Relaxed structures: ZrNiSi2

Biaxial strain was applied to ZrNiSi2 in the (100) plane. Positive strain is tensile. Indices refer to the conventional cell of the ordered crystal (Pmn21). The atoms and the rest of the lattice relaxed, so that the only stress is the imposed one.

ZrNiSi2 (Pmn21), -1.5% biaxial strain in the (100) plane, relaxed in PBEsol (VASP):
{"group": "Pmn2_1", "cell": {"a": 3.898, "b": 5.56, "c": 5.1}, "sites": [["Ni", "2a", 0, 0.3986, 0.6391], ["Si", "2a", 0, 0.3642, 0.1336], ["Si", "2a", 0, 0.7538, 0.3605], ["Zr", "2a", 0, 0.9049, 0.8668]]}

ZrNiSi2 (Pmn21), -0.75% biaxial strain in the (100) plane, relaxed in PBEsol (VASP):
{"group": "Pmn2_1", "cell": {"a": 3.873, "b": 5.602, "c": 5.138}, "sites": [["Ni", "2a", 0, 0.3991, 0.6395], ["Si", "2a", 0, 0.3638, 0.1347], ["Si", "2a", 0, 0.7533, 0.3594], ["Zr", "2a", 0, 0.9055, 0.8664]]}

ZrNiSi2 (Pmn21), +0.75% biaxial strain in the (100) plane, relaxed in PBEsol (VASP):
{"group": "Pmn2_1", "cell": {"a": 3.825, "b": 5.687, "c": 5.216}, "sites": [["Ni", "2a", 0, 0.3996, 0.6401], ["Si", "2a", 0, 0.3632, 0.1368], ["Si", "2a", 0, 0.7525, 0.3572], ["Zr", "2a", 0, 0.9066, 0.8658]]}

ZrNiSi2 (Pmn21), +1.5% biaxial strain in the (100) plane, relaxed in PBEsol (VASP):
{"group": "Pmn2_1", "cell": {"a": 3.802, "b": 5.729, "c": 5.255}, "sites": [["Ni", "2a", 0, 0.3997, 0.6403], ["Si", "2a", 0, 0.363, 0.1378], ["Si", "2a", 0, 0.7522, 0.3563], ["Zr", "2a", 0, 0.9072, 0.8656]]}

ZrNiSi2 (Pmn21), +1.5% biaxial strain in the (100) plane, other dimensions held, relaxed in PBEsol (VASP):
{"group": "Pmn2_1", "cell": {"a": 3.849, "b": 5.729, "c": 5.255}, "sites": [["Ni", "2a", 0, 0.4005, 0.6426], ["Si", "2a", 0, 0.3636, 0.1365], ["Si", "2a", 0, 0.7528, 0.3563], ["Zr", "2a", 0, 0.9063, 0.8647]]}
